Relaxed structures from a DFT study of interstitial Si in InP (F-43m)

They can include metastable forms and reference structures, such as a clean host or a free molecule. Learned potentials proposed many of the starting structures, and made any amorphous part.

A periodic cell (In64P64Si, charge +1, atomic moments summing to 0.5 μB), relaxed in r2SCAN+rVV10:
129
Lattice="-11.7714 0 11.7714 0 11.7714 11.7714 -11.7714 11.7714 0" pbc="T T T"
In -11.765 11.768 0.003
In -0.184 2.954 2.94
In -8.827 5.884 2.944
In -8.83 11.633 2.94
In -2.969 5.908 2.951
In -5.87 8.813 2.952
P -4.42 4.416 4.412
P -7.357 7.356 4.413
P -10.32 10.269 4.438
P -13.285 13.216 4.445
In -2.967 2.952 5.898
In -5.886 5.889 5.883
In -0.009 5.903 5.904
In -14.709 8.832 5.893
In -8.819 8.814 5.9
In -2.944 8.831 5.893
In -11.768 11.772 5.89
In -8.829 14.726 6.059
P -7.357 4.416 7.35
P -10.31 7.363 7.354
P -4.412 7.352 7.358
P -13.239 10.307 7.357
P -7.355 10.302 7.353
P -16.184 13.234 7.357
P -10.323 13.218 7.403
P -13.236 16.176 7.355
In -5.871 2.953 8.803
In -14.712 5.892 8.829
In -8.818 5.909 8.801
In -17.649 8.832 8.833
In -11.774 8.833 8.826
In -5.878 8.832 8.825
In -0.002 8.831 8.832
In -14.712 11.77 8.83
In -8.812 11.755 8.847
In -2.942 11.764 8.828
In -5.862 14.701 8.847
In -14.71 17.658 8.828
In -11.78 14.721 8.856
In -8.831 17.675 8.858
P -10.33 4.452 10.248
P -13.243 7.365 10.296
P -7.356 7.357 10.301
P -16.186 10.308 10.303
P -10.306 10.302 10.296
P -4.414 10.3 10.305
P -19.098 13.218 10.255
P -13.239 13.231 10.303
P -7.355 13.245 10.304
P -16.183 16.176 10.303
P -10.296 16.187 10.309
P -13.24 19.126 10.302
In -8.831 2.954 11.589
In -11.777 5.895 11.763
In -5.866 5.899 11.761
In -14.715 8.832 11.766
In -2.937 8.832 11.768
In -8.814 8.857 11.752
In -17.654 11.773 11.773
In -11.763 11.773 11.778
In -5.884 11.775 11.772
In -14.686 14.721 11.761
In -8.824 14.714 11.777
In -2.961 14.703 11.751
In -5.884 17.649 11.775
In -11.769 17.659 11.775
In -8.831 20.581 11.762
P -13.293 4.453 13.209
P -16.188 7.363 13.231
P -10.334 7.415 13.207
P -19.104 10.268 13.222
P -13.246 10.303 13.234
P -7.356 10.309 13.245
P -16.14 13.218 13.219
P -10.298 13.246 13.244
P -4.416 13.246 13.243
P -13.234 16.187 13.247
P -7.357 16.187 13.244
P -10.297 19.127 13.246
P -22.01 13.337 13.307
P -19.2 16.139 13.307
P -16.181 19.13 13.252
P -13.236 22.074 13.251
In -8.829 6.094 14.714
In -11.789 8.857 14.726
In -5.865 8.859 14.706
In -14.695 11.755 14.729
In -8.827 11.78 14.714
In -2.961 11.76 14.705
In -17.487 14.724 14.714
In -11.765 14.715 14.718
In -5.889 14.716 14.712
Si -20.629 14.797 14.691
In -14.685 17.676 14.711
In -11.781 20.582 14.711
P -19.213 13.348 16.104
P -22.01 16.138 16.117
P -13.24 7.356 16.183
P -16.188 10.3 16.187
P -10.297 10.309 16.186
P -13.238 13.245 16.187
P -7.356 13.247 16.185
P -16.138 16.218 16.216
P -10.298 16.187 16.185
P -13.237 19.132 16.202
P -19.09 19.184 16.222
P -16.179 22.075 16.198
In -17.674 11.787 17.637
In -8.835 8.859 17.676
In -11.771 11.775 17.658
In -5.889 11.777 17.652
In -14.697 14.701 17.679
In -8.829 14.717 17.652
In -11.767 17.65 17.658
In -17.648 17.663 17.666
P -13.237 10.3 19.127
P -16.187 13.237 19.127
P -10.298 13.246 19.124
P -13.245 16.193 19.132
P -22.059 19.13 19.132
P -16.182 19.134 19.131
P -19.116 22.075 19.134
P -19.096 16.218 19.177
In -8.838 11.759 20.58
In -11.79 14.703 20.581
P -13.239 13.24 22.074
P -16.181 16.193 22.068
P -19.112 19.132 22.077
P -22.062 22.071 22.076

A periodic cell (In27P27Si, charge +1, atomic moments summing to 0.5 μB), relaxed in r2SCAN+rVV10:
55
Lattice="-8.8286 0 8.8286 0 8.8286 8.8286 -8.8286 8.8286 0" pbc="T T T"
In -5.895 5.893 0.014
In -2.91 2.81 0.146
In -2.965 5.904 2.945
In -5.944 8.845 2.921
In -5.762 2.805 2.994
In -11.487 8.513 3.241
P -4.456 4.452 4.411
P -7.537 7.316 4.433
P -10.287 10.41 4.451
Si -9.815 6.82 4.903
In -8.85 2.987 5.892
In -3.002 2.999 5.894
In -5.96 5.895 5.883
In -0.031 5.892 5.88
In -2.974 8.842 5.867
In -8.737 9.177 6.014
P -10.308 7.323 7.211
P -4.464 7.376 7.321
P -13.283 10.306 7.332
P -7.368 4.404 7.373
P -10.309 13.233 7.355
P -7.207 10.351 7.526
In -8.855 5.897 8.783
In -3.001 5.88 8.756
In -11.818 8.848 8.804
In -14.728 11.76 8.838
In -8.866 11.772 8.829
In -5.767 8.807 8.973
P -10.277 16.136 10.165
P -10.323 4.451 10.288
P -13.265 7.373 10.305
P -7.412 7.373 10.28
P -16.237 10.308 10.281
P -10.343 10.314 10.297
P -7.2 13.06 10.252
P -13.286 13.278 10.28
P -4.206 10.088 10.527
In -8.719 14.593 11.402
In -8.839 3 11.744
In -5.973 5.881 11.744
In -8.867 8.844 11.764
In -11.821 11.825 11.753
P -10.321 7.364 13.243
P -13.275 10.309 13.225
P -7.413 10.319 13.237
P -16.207 13.236 13.261
P -10.287 13.383 13.282
P -13.391 16.143 13.289
In -5.976 8.856 14.727
In -14.728 11.779 14.705
In -12.152 14.612 14.858
P -10.331 10.314 16.154
P -16.2 16.153 16.19
P -13.306 13.068 16.367
In -8.835 8.853 17.585

A periodic cell (In27P27Si, charge +4), relaxed in HSE06:
55
Lattice="-8.8286 0 8.8286 0 8.8286 8.8286 -8.8286 8.8286 0" pbc="T T T"
In -3.02 0.099 3.017
In -5.795 2.889 3.04
In -8.745 5.962 3.16
P -4.415 4.503 4.413
P -10.27 10.328 4.404
P -7.295 7.489 4.456
In -5.824 0.097 5.818
In -3.045 2.886 5.789
In -8.785 2.997 5.935
In -11.745 5.935 5.915
In -5.895 5.949 5.894
In -8.841 8.872 5.915
P -4.454 7.492 7.295
P -7.312 10.327 7.315
P -10.328 13.248 7.329
P -7.357 4.501 7.357
P -10.293 7.404 7.363
P -13.255 10.324 7.389
In -3.162 5.957 8.738
Si -8.823 0.166 8.83
In -5.935 2.995 8.78
In -8.828 5.956 8.828
In -11.742 8.869 8.816
In -5.914 8.872 8.843
In -8.826 11.574 8.826
In -8.847 14.66 8.842
In -11.725 2.996 8.873
In -14.512 5.958 8.909
P -16.314 10.273 10.171
P -10.161 16.414 10.164
P -10.298 4.497 10.298
P -7.36 7.402 10.295
P -10.339 10.327 10.34
P -4.403 10.331 10.271
P -13.27 13.271 10.291
P -7.329 13.256 10.329
P -13.203 7.481 10.357
In -8.875 2.996 11.725
In -5.912 5.931 11.743
In -8.817 8.868 11.74
In -11.761 5.947 11.759
In -14.727 8.941 11.752
In -11.767 11.863 11.767
P -10.355 7.482 13.203
P -13.239 10.404 13.239
P -16.19 13.273 13.215
P -13.247 16.167 13.248
P -7.393 10.328 13.255
P -10.292 13.276 13.273
In -8.913 5.951 14.508
In -11.751 8.942 14.725
In -14.712 11.861 14.712
P -13.215 13.275 16.193
P -10.168 10.267 16.32
P -16.324 16.395 16.331

A periodic cell (In27P27Si, charge +2), relaxed in HSE06:
55
Lattice="-8.8286 0 8.8286 0 8.8286 8.8286 -8.8286 8.8286 0" pbc="T T T"
In -0.205 2.928 2.917
In -2.986 5.853 2.926
In -5.919 8.622 2.909
P -4.449 4.378 4.379
P -7.413 7.299 4.413
P -10.356 10.248 4.412
In -2.981 2.931 5.846
In -5.899 5.855 5.844
In -0.053 5.864 5.888
In -8.862 8.806 5.86
In -2.951 8.764 5.877
In -5.911 11.745 6.038
P -7.412 4.418 7.299
P -10.329 7.339 7.329
P -4.454 7.318 7.334
P -13.245 10.249 7.299
P -10.326 13.196 7.331
P -7.407 10.241 7.362
In -5.909 2.928 8.626
In -8.865 5.874 8.79
In -2.937 5.865 8.78
In -11.799 8.805 8.795
In -5.9 8.805 8.809
In -0.044 8.765 8.786
In -2.981 11.729 8.815
In -8.849 11.752 8.809
In -5.932 14.676 8.81
P -10.358 4.419 10.242
P -13.247 7.298 10.242
P -7.407 7.349 10.248
P -10.295 10.239 10.249
P -4.447 10.268 10.278
P -7.383 13.203 10.278
P -10.326 16.152 10.291
P -16.137 10.336 10.352
P -13.333 13.122 10.354
In -5.905 6.029 11.748
In -2.978 8.813 11.735
Si -14.741 11.748 11.744
In -11.615 11.742 11.749
In -5.917 11.741 11.743
In -8.847 14.677 11.731
In -8.847 8.802 11.754
P -13.34 10.324 13.143
P -16.134 13.123 13.148
P -10.326 7.318 13.201
P -7.382 10.267 13.21
P -10.294 13.241 13.25
P -13.239 16.187 13.249
In -5.926 8.813 14.681
In -8.843 11.728 14.679
In -11.791 14.697 14.697
P -10.327 10.288 16.161
P -13.24 13.241 16.192
P -16.199 16.151 16.158

A periodic cell (In27P27Si, charge +1, net moment 1 μB), relaxed in HSE06:
55
Lattice="-8.8286 0 8.8286 0 8.8286 8.8286 -8.8286 8.8286 0" pbc="T T T"
In -0.181 2.935 2.912
In -2.971 5.852 2.927
In -5.914 8.661 2.916
P -4.446 4.377 4.382
P -7.402 7.297 4.406
P -10.35 10.247 4.402
In -2.981 2.916 5.846
In -3.002 8.794 5.822
In -5.899 5.853 5.857
In -0.051 5.853 5.891
In -8.851 8.804 5.856
In -5.91 11.757 6.016
P -7.418 4.405 7.295
P -10.327 7.34 7.33
P -4.438 7.303 7.337
P -13.254 10.247 7.304
P -10.325 13.181 7.332
P -7.396 10.243 7.361
In -5.915 2.934 8.646
In -8.864 5.862 8.791
In -2.933 5.853 8.78
In -11.803 8.804 8.806
In -5.891 8.79 8.799
In -8.847 11.738 8.813
In -2.957 11.703 8.792
In -5.923 14.678 8.805
In -8.83 17.607 8.831
P -10.36 4.406 10.237
P -7.412 7.354 10.244
P -13.251 7.297 10.256
P -10.3 10.243 10.262
P -4.443 10.265 10.274
P -13.339 13.152 10.344
P -7.383 13.205 10.276
P -10.329 16.137 10.282
P -16.121 10.371 10.361
In -5.911 6.032 11.745
In -2.971 8.801 11.728
In -5.917 11.739 11.742
Si -14.754 11.83 11.732
In -11.645 11.757 11.749
In -8.854 14.677 11.738
In -8.857 8.79 11.764
P -13.371 10.378 13.118
P -16.139 13.152 13.149
P -10.32 7.303 13.217
P -7.385 10.264 13.214
P -13.239 16.187 13.248
P -10.292 13.23 13.255
In -5.932 8.799 14.687
In -8.866 11.703 14.7
In -11.791 14.689 14.697
P -10.324 10.234 16.162
P -13.233 13.231 16.197
P -16.206 16.136 16.158

A periodic cell (In27P27Si), relaxed in HSE06:
55
Lattice="-8.8286 0 8.8286 0 8.8286 8.8286 -8.8286 8.8286 0" pbc="T T T"
In -2.904 2.901 0.025
In -5.868 5.871 0.024
In -8.806 5.87 2.963
In -2.935 5.861 2.968
In -8.861 11.677 3.223
P -4.411 4.387 4.418
P -7.316 7.343 4.415
P -10.39 10.17 4.476
In -8.804 2.9 5.926
In -5.86 5.863 5.892
In -8.79 8.796 5.891
In -2.925 8.799 5.902
In -5.837 11.744 5.95
In -11.768 11.753 5.891
In -8.828 14.69 5.918
P -10.366 7.375 7.292
P -13.18 10.169 7.268
P -7.348 4.359 7.413
P -4.394 7.323 7.372
P -7.345 10.264 7.379
P -10.291 13.193 7.367
In -8.866 6.062 8.785
In -5.852 8.813 8.838
In -14.437 11.675 8.795
In -8.811 11.748 8.846
In -11.741 14.689 8.828
In -8.861 17.576 8.799
In -11.766 8.795 8.867
P -8.055 3.532 9.605
Si -16.263 10.265 10.221
P -10.241 4.359 10.304
P -13.242 7.341 10.343
P -7.345 7.369 10.312
P -10.278 10.265 10.311
P -4.397 10.271 10.316
P -13.142 13.197 10.311
P -7.341 13.218 10.317
P -10.299 16.122 10.308
In -5.979 5.719 11.678
In -8.82 8.814 11.805
In -14.69 8.901 11.794
In -11.709 11.743 11.82
In -5.878 11.74 11.779
In -11.82 17.551 11.755
P -13.314 16.053 13.171
P -10.283 7.322 13.262
P -13.198 10.296 13.289
P -7.341 10.271 13.26
P -16.174 13.198 13.345
P -10.251 13.216 13.281
In -11.807 14.666 14.678
In -14.73 17.551 14.665
P -10.301 10.252 16.187
P -13.206 13.218 16.234
P -16.177 16.125 16.188

A periodic cell (In27P27Si, charge +3, net moment 1 μB), relaxed in HSE06:
55
Lattice="-8.8286 0 8.8286 0 8.8286 8.8286 -8.8286 8.8286 0" pbc="T T T"
In -2.991 0.111 2.993
In -5.811 2.92 3.019
In -8.777 5.953 3.127
P -4.415 4.502 4.417
P -10.282 10.342 4.419
P -7.317 7.467 4.452
In -5.836 0.107 5.838
In -3.021 2.916 5.81
In -8.785 2.985 5.927
In -5.894 5.944 5.894
In -11.762 5.957 5.899
In -8.845 8.879 5.908
P -4.45 7.468 7.316
P -7.32 10.327 7.322
P -10.335 13.247 7.32
P -7.361 4.491 7.363
P -10.298 7.409 7.362
P -13.241 10.342 7.373
Si -8.83 0.125 8.835
In -5.926 2.983 8.783
In -3.129 5.949 8.773
In -8.827 5.962 8.827
In -11.751 8.88 8.811
In -5.909 8.879 8.844
In -8.829 11.607 8.827
In -8.833 14.676 8.827
In -11.729 2.983 8.876
In -14.531 5.955 8.877
P -16.315 10.252 10.169
P -10.199 16.394 10.199
P -10.294 4.495 10.294
P -7.359 7.408 10.299
P -13.204 7.466 10.339
P -10.333 10.324 10.336
P -4.418 10.343 10.282
P -13.285 13.27 10.31
P -7.318 13.25 10.335
In -8.878 2.983 11.728
In -11.765 5.942 11.763
In -5.899 5.955 11.762
In -14.73 8.914 11.754
In -8.81 8.879 11.751
In -11.771 11.852 11.77
P -10.34 7.466 13.204
P -7.375 10.344 13.243
P -13.242 10.388 13.242
P -16.182 13.267 13.201
P -13.241 16.221 13.242
P -10.309 13.271 13.285
In -8.883 5.952 14.53
In -11.754 8.914 14.728
In -14.714 11.854 14.712
P -13.2 13.267 16.181
P -10.167 10.247 16.32
P -16.289 16.399 16.293

A periodic cell (In27P27Si, charge -2), relaxed in HSE06:
55
Lattice="-8.8286 0 8.8286 0 8.8286 8.8286 -8.8286 8.8286 0" pbc="T T T"
In -8.815 5.927 2.927
In -3.013 5.876 2.96
In -9.198 11.603 3.307
P -7.358 7.475 4.328
P -4.419 4.351 4.416
P -10.573 10.061 4.694
In -5.826 6.041 5.67
In -11.779 5.867 5.91
In -5.947 11.743 5.917
In -8.874 8.671 5.995
In -11.908 11.71 6.019
In -8.859 14.709 5.956
P -7.236 4.528 7.015
P -4.349 7.381 7.291
P -13.282 10.102 7.406
P -7.366 10.196 7.387
P -10.307 13.183 7.363
P -10.201 7.088 7.505
In -5.445 3.338 8.403
In -8.774 0.175 8.795
In -2.711 6.063 8.766
In -11.697 8.679 8.832
In -5.895 8.707 8.837
In -8.823 11.717 8.83
In -5.899 14.715 8.834
In -2.989 11.739 8.876
In -8.653 5.429 8.986
P -7.121 3.53 10.123
P -12.904 13.402 10.178
P -7.349 7.217 10.295
P -13.282 7.362 10.334
P -10.267 10.205 10.296
P -4.445 10.196 10.309
P -7.365 13.213 10.305
P -10.198 16.32 10.301
P -10.442 4.31 10.461
Si -16.509 10.336 10.612
In -14.854 14.298 11.633
In -8.807 8.699 11.742
In -14.703 8.986 11.71
In -11.703 11.789 11.697
In -5.893 11.716 11.76
In -11.873 17.507 11.816
P -7.353 10.199 13.204
P -13.214 10.389 13.221
P -10.28 13.259 13.215
P -13.366 15.933 13.169
P -10.329 7.326 13.264
P -16.357 13.153 13.381
In -8.769 11.778 14.622
In -14.719 17.516 14.649
In -11.752 8.919 14.672
P -10.297 10.387 16.137
P -13.273 13.199 16.207
P -16.226 16.193 16.221

A periodic cell (In27P27Si, charge -1, net moment 1 μB), relaxed in HSE06:
55
Lattice="-8.8286 0 8.8286 0 8.8286 8.8286 -8.8286 8.8286 0" pbc="T T T"
In -5.857 5.862 0.011
In -8.814 8.834 0.038
In -8.784 5.863 2.967
In -8.809 11.569 3.176
P -4.278 4.338 4.327
P -7.272 7.326 4.393
P -10.324 10.124 4.561
In -5.712 5.845 5.721
In -11.707 5.811 5.943
In -8.753 8.726 5.915
In -14.677 8.793 5.931
In -11.743 11.723 5.918
In -5.845 11.722 5.88
In -8.788 14.695 5.923
In -8.799 2.941 5.981
P -7.131 4.443 7.181
P -4.364 7.296 7.324
P -10.268 7.337 7.387
P -7.316 10.248 7.369
P -13.215 10.286 7.383
P -10.266 13.206 7.371
In -8.491 6.099 8.65
In -5.875 2.968 8.843
In -5.853 8.742 8.802
In -11.732 8.839 8.836
In -3.078 11.554 8.823
In -8.782 11.746 8.836
In -11.733 14.694 8.842
P -9.189 3.854 9.205
P -13.211 7.356 10.28
P -10.258 10.291 10.322
Si -16.218 10.366 10.281
P -13.186 13.227 10.313
P -7.311 13.202 10.321
P -10.27 16.132 10.316
P -7.263 7.377 10.386
P -4.469 10.125 10.353
P -10.713 3.95 10.742
In -14.737 8.869 11.687
In -11.73 5.974 11.756
In -8.777 8.856 11.805
In -5.854 11.714 11.787
In -11.749 11.752 11.807
In -14.684 14.633 11.799
In -11.75 17.556 11.815
P -10.227 7.338 13.248
P -13.216 10.243 13.236
P -7.32 10.287 13.308
P -16.183 13.208 13.291
P -10.245 13.199 13.27
P -13.219 16.096 13.315
In -11.741 8.787 14.69
P -10.321 10.217 16.167
P -13.224 13.177 16.222
P -16.172 16.161 16.218

A periodic cell (In27P27Si, charge +4), relaxed in DD-RSH-CAM:
55
Lattice="-8.8286 0 8.8286 0 8.8286 8.8286 -8.8286 8.8286 0" pbc="T T T"
In -3.019 0.097 3.017
In -5.795 2.888 3.04
In -8.745 5.966 3.159
P -4.415 4.505 4.413
P -10.269 10.328 4.404
P -7.293 7.493 4.456
In -5.825 0.094 5.819
In -3.045 2.885 5.789
In -8.786 2.994 5.938
In -11.744 5.933 5.915
In -5.895 5.95 5.895
In -8.842 8.872 5.916
P -4.454 7.496 7.293
P -7.31 10.326 7.313
P -10.329 13.247 7.329
P -7.358 4.502 7.358
P -10.293 7.403 7.362
P -13.256 10.323 7.391
In -3.161 5.96 8.738
Si -8.823 0.161 8.831
In -5.937 2.993 8.781
In -8.828 5.956 8.828
In -11.742 8.868 8.816
In -5.915 8.871 8.843
In -8.825 11.573 8.826
In -8.847 14.662 8.842
In -11.722 2.994 8.872
In -14.513 5.961 8.907
P -16.319 10.268 10.166
P -10.163 16.418 10.166
P -10.297 4.498 10.297
P -7.359 7.401 10.295
P -10.34 10.327 10.342
P -4.402 10.33 10.269
P -13.27 13.27 10.29
P -7.328 13.254 10.331
P -13.203 7.484 10.359
In -8.874 2.994 11.722
In -5.912 5.929 11.743
In -14.729 8.944 11.749
In -8.816 8.867 11.739
In -11.761 5.947 11.759
In -11.766 11.865 11.767
P -10.357 7.485 13.203
P -13.239 10.405 13.239
P -16.192 13.272 13.215
P -13.247 16.165 13.248
P -7.395 10.328 13.256
P -10.29 13.275 13.273
In -8.912 5.954 14.509
In -11.749 8.946 14.727
In -14.712 11.862 14.712
P -13.215 13.274 16.194
P -10.163 10.262 16.324
P -16.323 16.399 16.329

A periodic cell (In27P27Si, charge +2), relaxed in DD-RSH-CAM:
55
Lattice="-8.8286 0 8.8286 0 8.8286 8.8286 -8.8286 8.8286 0" pbc="T T T"
In -0.205 2.928 2.917
In -2.986 5.853 2.926
In -5.919 8.622 2.909
P -4.449 4.378 4.379
P -7.413 7.299 4.413
P -10.356 10.248 4.412
In -2.981 2.931 5.846
In -5.899 5.855 5.844
In -0.053 5.864 5.888
In -8.862 8.806 5.86
In -2.951 8.764 5.877
In -5.911 11.745 6.038
P -7.412 4.418 7.299
P -10.329 7.339 7.329
P -4.454 7.318 7.334
P -13.245 10.249 7.299
P -10.326 13.196 7.331
P -7.407 10.241 7.362
In -5.909 2.928 8.626
In -8.865 5.874 8.79
In -2.937 5.865 8.78
In -11.799 8.805 8.795
In -5.9 8.805 8.809
In -0.044 8.765 8.786
In -2.981 11.729 8.815
In -8.849 11.752 8.809
In -5.932 14.676 8.81
P -10.358 4.419 10.242
P -13.247 7.298 10.242
P -7.407 7.349 10.248
P -10.295 10.239 10.249
P -4.447 10.268 10.278
P -7.383 13.203 10.278
P -10.326 16.152 10.291
P -16.137 10.336 10.352
P -13.333 13.122 10.354
In -5.905 6.029 11.748
In -2.978 8.813 11.735
Si -14.741 11.748 11.744
In -11.615 11.742 11.749
In -5.917 11.741 11.743
In -8.847 14.677 11.731
In -8.847 8.802 11.754
P -13.34 10.324 13.143
P -16.134 13.123 13.148
P -10.326 7.318 13.201
P -7.382 10.267 13.21
P -10.294 13.241 13.25
P -13.239 16.187 13.249
In -5.926 8.813 14.681
In -8.843 11.728 14.679
In -11.791 14.697 14.697
P -10.327 10.288 16.161
P -13.24 13.241 16.192
P -16.199 16.151 16.158

A periodic cell (In27P27Si, charge +1, net moment 1 μB), relaxed in DD-RSH-CAM:
55
Lattice="-8.8286 0 8.8286 0 8.8286 8.8286 -8.8286 8.8286 0" pbc="T T T"
In -0.181 2.937 2.912
In -2.97 5.852 2.929
In -5.914 8.658 2.915
P -4.446 4.377 4.382
P -7.403 7.295 4.407
P -10.35 10.247 4.402
In -2.981 2.916 5.846
In -3.005 8.794 5.818
In -0.049 5.849 5.889
In -5.898 5.854 5.858
In -8.851 8.804 5.856
In -5.91 11.759 6.016
P -7.42 4.406 7.293
P -10.327 7.342 7.331
P -4.435 7.304 7.337
P -13.255 10.247 7.304
P -10.325 13.181 7.332
P -7.396 10.243 7.361
In -5.915 2.936 8.646
In -2.935 5.849 8.782
In -8.864 5.862 8.79
In -11.804 8.804 8.806
In -5.889 8.789 8.799
In -8.848 11.738 8.812
In -2.956 11.701 8.791
In -5.924 14.679 8.804
In -8.827 17.608 8.835
P -10.362 4.407 10.235
P -7.413 7.355 10.243
P -13.25 7.295 10.255
P -10.3 10.242 10.262
P -4.444 10.266 10.274
P -13.34 13.152 10.345
P -7.384 13.205 10.276
P -10.33 16.137 10.28
P -16.119 10.372 10.363
In -5.911 6.032 11.745
In -2.971 8.8 11.727
In -5.917 11.74 11.742
Si -14.754 11.832 11.732
In -11.644 11.759 11.748
In -8.855 14.678 11.736
In -8.857 8.789 11.765
P -13.373 10.379 13.116
P -16.138 13.152 13.148
P -10.319 7.303 13.219
P -7.385 10.265 13.213
P -13.238 16.188 13.249
P -10.291 13.231 13.257
In -5.933 8.799 14.687
In -8.867 11.701 14.701
In -11.79 14.689 14.698
P -10.324 10.228 16.162
P -13.231 13.232 16.198
P -16.208 16.137 16.157

A periodic cell (In27P27Si), relaxed in DD-RSH-CAM:
55
Lattice="-8.8286 0 8.8286 0 8.8286 8.8286 -8.8286 8.8286 0" pbc="T T T"
In -2.895 2.906 0.032
In -5.864 5.875 0.03
In -8.8 5.874 2.966
In -2.925 5.858 2.966
In -8.875 11.665 3.238
P -4.411 4.393 4.418
P -7.307 7.347 4.417
P -10.41 10.151 4.477
In -8.796 2.905 5.935
In -5.862 5.861 5.902
In -8.789 8.796 5.889
In -2.923 8.801 5.904
In -11.772 11.752 5.888
In -8.828 14.693 5.925
In -5.832 11.746 5.959
P -13.179 10.15 7.248
P -10.384 7.38 7.273
P -7.346 4.358 7.437
P -4.391 7.326 7.375
P -7.346 10.264 7.379
P -10.293 13.19 7.365
In -8.878 6.077 8.773
In -5.848 8.817 8.839
In -14.421 11.663 8.782
In -8.81 11.749 8.848
In -11.734 14.692 8.828
In -8.858 17.586 8.802
In -11.768 8.795 8.868
P -8.038 3.558 9.62
Si -16.259 10.29 10.224
P -10.216 4.359 10.306
P -7.352 7.376 10.305
P -10.279 10.265 10.31
P -4.393 10.276 10.318
P -13.132 13.189 10.302
P -7.34 13.221 10.318
P -10.292 16.127 10.31
P -13.24 7.345 10.352
In -6.02 5.673 11.637
In -8.819 8.818 11.808
In -14.686 8.909 11.798
In -11.699 11.745 11.825
In -5.876 11.742 11.78
In -11.837 17.531 11.753
P -13.348 16.022 13.138
P -10.281 7.325 13.265
P -13.193 10.303 13.294
P -7.339 10.276 13.263
P -10.243 13.222 13.286
P -16.184 13.189 13.355
In -14.733 17.532 14.648
In -11.824 14.666 14.662
P -10.299 10.259 16.189
P -13.201 13.223 16.243
P -16.175 16.13 16.195

A periodic cell (In27P27Si, charge +3, net moment 1 μB), relaxed in DD-RSH-CAM:
55
Lattice="-8.8286 0 8.8286 0 8.8286 8.8286 -8.8286 8.8286 0" pbc="T T T"
In -2.992 0.104 2.993
In -5.812 2.915 3.019
In -8.773 5.959 3.127
P -4.413 4.5 4.412
P -10.282 10.344 4.413
P -7.312 7.471 4.455
In -5.84 0.11 5.843
In -3.023 2.912 5.809
In -8.789 2.986 5.933
In -5.893 5.945 5.892
In -11.759 5.953 5.898
In -8.846 8.882 5.905
P -4.454 7.474 7.312
P -7.316 10.324 7.317
P -10.342 13.238 7.322
P -7.36 4.492 7.362
P -10.294 7.406 7.359
P -13.243 10.343 7.382
Si -8.826 0.118 8.828
In -5.932 2.983 8.788
In -8.829 5.957 8.828
In -3.129 5.958 8.769
In -11.746 8.881 8.812
In -5.907 8.883 8.846
In -8.826 11.603 8.824
In -8.833 14.671 8.827
In -11.731 2.985 8.868
In -14.532 5.96 8.886
P -16.323 10.247 10.166
P -10.198 16.396 10.201
P -10.297 4.488 10.296
P -7.357 7.405 10.296
P -13.203 7.474 10.344
P -10.335 10.329 10.336
P -4.412 10.345 10.283
P -7.318 13.244 10.341
P -13.276 13.267 10.302
In -8.87 2.985 11.73
In -8.811 8.881 11.745
In -11.764 5.944 11.761
In -5.897 5.949 11.757
In -14.734 8.919 11.753
In -11.77 11.854 11.772
P -10.344 7.475 13.203
P -7.382 10.344 13.247
P -13.241 10.382 13.241
P -16.182 13.273 13.21
P -13.247 16.215 13.247
P -10.301 13.272 13.28
In -8.893 5.956 14.531
In -11.752 8.921 14.733
In -14.71 11.853 14.711
P -13.208 13.274 16.182
P -10.163 10.245 16.327
P -16.284 16.39 16.288

A periodic cell (In27P27Si, charge -2), relaxed in DD-RSH-CAM:
55
Lattice="-8.8286 0 8.8286 0 8.8286 8.8286 -8.8286 8.8286 0" pbc="T T T"
In -8.815 5.927 2.927
In -3.014 5.877 2.96
In -9.204 11.603 3.313
P -7.359 7.483 4.321
P -4.417 4.348 4.417
P -10.578 10.054 4.7
In -5.826 6.045 5.663
In -11.779 5.87 5.912
In -5.948 11.744 5.918
In -8.873 8.667 5.997
In -11.914 11.705 6.024
In -8.86 14.71 5.958
P -7.238 4.532 7.012
P -4.349 7.378 7.29
P -13.289 10.093 7.414
P -7.365 10.194 7.387
P -10.309 13.18 7.362
P -10.195 7.08 7.509
In -5.443 3.342 8.4
In -8.771 0.179 8.787
In -2.704 6.067 8.765
In -11.692 8.675 8.83
In -5.895 8.703 8.837
In -8.822 11.716 8.829
In -5.899 14.714 8.834
In -2.99 11.74 8.877
In -8.654 5.427 8.985
P -7.123 3.533 10.127
P -12.902 13.408 10.18
P -7.348 7.214 10.295
P -13.281 7.363 10.331
P -10.266 10.204 10.296
P -4.445 10.194 10.309
P -7.366 13.213 10.305
P -10.19 16.329 10.301
P -10.442 4.311 10.462
Si -16.509 10.338 10.612
In -14.853 14.296 11.635
In -8.806 8.697 11.742
In -14.696 8.99 11.707
In -11.702 11.79 11.697
In -5.892 11.716 11.76
In -11.875 17.504 11.815
P -7.353 10.197 13.203
P -13.213 10.394 13.222
P -10.283 13.261 13.216
P -13.369 15.927 13.164
P -10.33 7.326 13.265
P -16.359 13.154 13.381
In -8.769 11.778 14.621
In -14.717 17.512 14.645
In -11.753 8.92 14.673
P -10.3 10.392 16.135
P -13.272 13.2 16.205
P -16.224 16.194 16.22
